Li3Ce2C4O12F (P63/mmc)

Li3Ce2C4O12F was derived from Na3Ce2C4O12F (P63/mmc) by replacing Na by Li.

The geometry is from PBEsol (our DFT code, 420 eV cutoff) under symmetry constraints. Single-point runs followed with PBEsol+SOC (VASP).

Computing times, on virtual CPUs of a shared AMD EPYC server
Method | k-points | One run
PBEsol (our DFT code) | 7×7×2 | 34 s on 16 CPUs
PBEsol+SOC (VASP) | 7×7×2 | not given
r2SCAN (VASP) | 7×7×2 | not given
MGGAC (VASP) | 7×7×2 | not given
HISS (our DFT code) | 7×7×2 | 7.5 min on 16 CPUs
HSE06 (our DFT code) | 7×7×2 | 8.9 min on 16 CPUs
One run is the wall time to compute the 44-atom cell from scratch, at fixed geometry with those k-points, plus any analysis of its bands, orbitals and charges, which differs between methods.

A machine-learned potential finds that this structure, once disturbed, distorts and gains at least 33 meV per atom. PBEsol often misses the gap of magnetic compounds like this one. The formation energy's elemental references include diamond-cubic C. The density of states is a broadened average over interpolated bands, and can be 20% or more from the value at the Fermi level itself. Bulk Li3Ce2C4O12F was computed with parallel spins. At its relaxed geometry under PBEsol, the lower of two antiparallel starts ends within 15 meV per magnetic atom, so the true order is left open. A review of the runs doubts the spin moment per atom from PBEsol+SOC (VASP), as the run may have ended in a false, metastable or unconverged electronic or spin state.

Hexagonal, P63/mmc (No. 194), with a = 4.984 Å, c = 22.205 Å
C 4e (0, 0, 0.0611), 4f (1/3, 2/3, 0.1808)
O 12k (0.2985, 0.1493, 0.0605), 12k (0.1842, 0.3685, 0.1794)
F 2d (2/3, 1/3, 1/4)
Li 4f (2/3, 1/3, 0.0046), 2b (0, 0, 1/4)
Ce 4f (2/3, 1/3, 0.1467)

Method | Formation energy (eV/atom) | Spin moment per atom (μB) | Volume per atom (Å³) | Density of states within 0.4 eV of E_F (states/eV per atom)
PBEsol | −2.179 | 0.09 | 10.86 | 0.62
PBEsol+SOC | n/a | 0.09 | n/a | 0.72

It has no band gap in PBEsol, and the states at the Fermi level are mainly Ce f. In VASP, PBEsol gives a density of states within 0.4 eV of E_F of 0.74 states/eV per atom. MGGAC in the program VASP disagrees on the band gap, giving 1.47 eV. r2SCAN in the program VASP disagrees on the band gap, giving 0.36 eV.

At 0 K, the machine-learned potential SevenNet-0 finds it unstable, with imaginary vibration at the zone centre (down to 120i cm⁻¹).